Relaxed structures: Ti2NbN3

Films of Ti2NbN3 with (001) faces were cut to different thicknesses. Each has the bulk's composition, and bare surfaces. The in-plane lattice was held at the bulk's, and all atoms relaxed.

The (001) surface of Ti2NbN3 (I4/mmm), 6.4 Å film, relaxed in r2SCAN (VASP):
6
Lattice="3.0473 0 0 0 3.0473 0 0 0 17.3347" pbc="T T F"
N 1.524 1.524 6.419
Ti 0 0 6.651
N 0 0 8.667
Nb 1.524 1.524 8.667
Ti 0 0 10.684
N 1.524 1.524 10.915

The (001) surface of Ti2NbN3 (I4/mmm), 12.8 Å film, relaxed in r2SCAN (VASP):
12
Lattice="3.0473 0 0 0 3.0473 0 0 0 23.7274" pbc="T T F"
N 1.524 1.524 6.42
Ti 0 0 6.63
N 0 0 8.637
Nb 1.524 1.524 8.667
Ti 0 0 10.77
N 1.524 1.524 10.865
N 0 0 12.863
Ti 1.524 1.524 12.958
Nb 0 0 15.06
N 1.524 1.524 15.091
Ti 1.524 1.524 17.097
N 0 0 17.308

The (001) surface of Ti2NbN3 (I4/mmm), 19.2 Å film, relaxed in r2SCAN (VASP):
18
Lattice="3.0473 0 0 0 3.0473 0 0 0 30.1201" pbc="T T F"
N 1.524 1.524 6.374
Ti 0 0 6.58
N 0 0 8.625
Nb 1.524 1.524 8.602
Ti 0 0 10.8
N 1.524 1.524 10.804
N 0 0 12.877
Ti 1.524 1.524 12.897
Nb 0 0 15.06
N 1.524 1.524 15.06
N 0 0 17.244
Ti 1.524 1.524 17.223
Ti 0 0 19.32
N 1.524 1.524 19.316
N 0 0 21.495
Nb 1.524 1.524 21.518
Ti 0 0 23.54
N 1.524 1.524 23.746
